Relaxed structures: PbVO3

In PbVO3, the spins of the V atoms were started parallel, alternating in sign from one plane of V to the next, or absent. Indices refer to the conventional cell of the ordered crystal (P21/m). The atoms, the lattice and the sizes of the moments relaxed in each state.

PbVO3 (P21/m), spins ferromagnetic, relaxed in r2SCAN:
{"group": "P2_1/m", "cell": {"a": 6.233, "b": 3.811, "c": 6.519, "beta": 106.74}, "sites": [["O", "2e", 0.1548, 0.75, 0.6368], ["O", "2e", 0.3421, 0.25, 0.3093], ["O", "2e", 0.4216, 0.25, 0.8812], ["Pb", "2e", 0.04, 0.75, 0.2736], ["V", "2e", 0.4587, 0.75, 0.8117]]}

PbVO3 (P21/m), spins ferromagnetic, relaxed in PBEsol:
{"group": "P2_1/m", "cell": {"a": 6.198, "b": 3.779, "c": 6.544, "beta": 106.85}, "sites": [["O", "2e", 0.1582, 0.75, 0.6372], ["O", "2e", 0.3363, 0.25, 0.3051], ["O", "2e", 0.4257, 0.25, 0.8819], ["Pb", "2e", 0.0419, 0.75, 0.2734], ["V", "2e", 0.4594, 0.75, 0.8126]]}

PbVO3 (P21/m), spins alternating (010) planes, relaxed in r2SCAN:
{"group": "P2_1/m", "cell": {"a": 6.228, "b": 3.816, "c": 6.532, "beta": 106.84}, "sites": [["O", "2e", 0.0787, 0.25, 0.1193], ["O", "2e", 0.1573, 0.25, 0.6909], ["O", "2e", 0.3452, 0.75, 0.3631], ["Pb", "2e", 0.4607, 0.75, 0.7258], ["V", "2e", 0.0411, 0.75, 0.1879]]}

PbVO3 (P21/m), spins alternating (010) planes, relaxed in PBEsol:
{"group": "P2_1/m", "cell": {"a": 6.194, "b": 3.787, "c": 6.549, "beta": 106.97}, "sites": [["O", "2e", 0.158, 0.25, 0.6374], ["O", "2e", 0.3367, 0.75, 0.3042], ["O", "2e", 0.4244, 0.75, 0.881], ["Pb", "2e", 0.0405, 0.25, 0.2734], ["V", "2e", 0.4595, 0.25, 0.8132]]}

PbVO3 (P21/m), no spin, relaxed in r2SCAN:
{"group": "P2_1/m", "cell": {"a": 6.163, "b": 3.94, "c": 6.261, "beta": 107.83}, "sites": [["O", "2e", 0.1708, 0.75, 0.6554], ["O", "2e", 0.3099, 0.25, 0.2695], ["O", "2e", 0.4586, 0.25, 0.8486], ["Pb", "2e", 0.0716, 0.75, 0.2767], ["V", "2e", 0.4658, 0.75, 0.8395]]}

PbVO3 (P21/m), no spin, relaxed in PBEsol:
{"group": "P2_1/m", "cell": {"a": 6.133, "b": 3.925, "c": 6.33, "beta": 108.73}, "sites": [["O", "2e", 0.1764, 0.75, 0.6562], ["O", "2e", 0.292, 0.25, 0.2451], ["O", "2e", 0.4628, 0.25, 0.8469], ["Pb", "2e", 0.0614, 0.75, 0.2746], ["V", "2e", 0.4712, 0.75, 0.8458]]}
